Relaxed structures: CaPtAl

The outermost plane of Ca on both faces of a (10-10) film of CaPtAl was replaced by Mg, Sr or Zr. The film has 18 atoms in its cell. They relaxed, at the in-plane lattice that an earlier step gave it.

A (10-10) film of CaPtAl, about 12 Å thick (on the ordered crystal's own axes), relaxed in PBEsol (VASP):
18
Lattice="6.8405 0 0 0 4.287 0 0 0 23.9021" pbc="T T F"
Ca 4.957 0 6.508
Pt 6.82 2.144 7.216
Al 2.514 2.144 7.71
Ca 0.552 0 8.962
Pt 3.432 0 8.97
Al 5.028 2.144 8.965
Al 2.602 2.144 10.446
Pt 0.022 2.144 10.949
Ca 4.855 0 11.447
Ca 1.434 0 12.455
Pt 3.442 2.144 12.953
Al 6.022 2.144 13.456
Pt 0.012 0 14.932
Ca 3.972 0 14.94
Al 1.608 2.144 14.937
Al 5.935 2.144 16.192
Pt 3.399 2.144 16.686
Ca 1.537 0 17.395

A (10-10) film of CaPtAl, about 12 Å thick (on the ordered crystal's own axes), with Mg for the outermost Ca, relaxed in PBEsol (VASP):
18
Lattice="6.8405 0 0 0 4.287 0 0 0 23.8871" pbc="T T F"
Mg 5.084 0 6.826
Pt 6.769 2.144 7.195
Al 2.467 2.144 7.698
Pt 3.436 0 8.908
Ca 0.563 0 8.962
Al 5.029 2.144 8.96
Al 2.592 2.144 10.435
Pt 0.011 2.144 10.955
Ca 4.832 0 11.428
Ca 1.412 0 12.46
Pt 3.431 2.144 12.932
Al 6.012 2.144 13.452
Ca 3.983 0 14.925
Al 1.609 2.144 14.927
Pt 0.016 0 14.979
Al 5.887 2.144 16.189
Pt 3.348 2.144 16.692
Mg 1.664 0 17.061

A (10-10) film of CaPtAl, about 12 Å thick (on the ordered crystal's own axes), with Sr for the outermost Ca, relaxed in PBEsol (VASP):
18
Lattice="6.8405 0 0 0 4.287 0 0 0 23.8871" pbc="T T F"
Sr 4.915 0 6.27
Pt 0.008 2.144 7.207
Al 2.516 2.144 7.706
Ca 0.542 0 8.945
Al 5.033 2.144 8.947
Pt 3.434 0 8.971
Al 2.608 2.144 10.439
Pt 0.025 2.144 10.94
Ca 4.861 0 11.441
Ca 1.44 0 12.446
Pt 3.445 2.144 12.947
Al 6.029 2.144 13.448
Pt 0.014 0 14.916
Ca 3.962 0 14.942
Al 1.613 2.144 14.94
Al 5.936 2.144 16.181
Pt 3.428 2.144 16.68
Sr 1.494 0 17.618

A (10-10) film of CaPtAl, about 12 Å thick (on the ordered crystal's own axes), with Zr for the outermost Ca, relaxed in PBEsol (VASP):
18
Lattice="6.8405 0 0 0 4.287 0 0 0 23.8871" pbc="T T F"
Zr 4.886 0 6.825
Pt 6.618 2.144 7.108
Al 2.556 2.144 7.455
Ca 0.609 0 8.906
Pt 3.516 0 8.993
Al 5.057 2.144 9.034
Al 2.604 2.144 10.366
Pt 0.032 2.144 10.955
Ca 4.905 0 11.495
Ca 1.484 0 12.393
Pt 3.452 2.144 12.932
Al 6.024 2.144 13.521
Pt 0.095 0 14.894
Al 1.637 2.144 14.853
Ca 4.029 0 14.982
Al 5.976 2.144 16.432
Pt 3.198 2.144 16.779
Zr 1.466 0 17.062
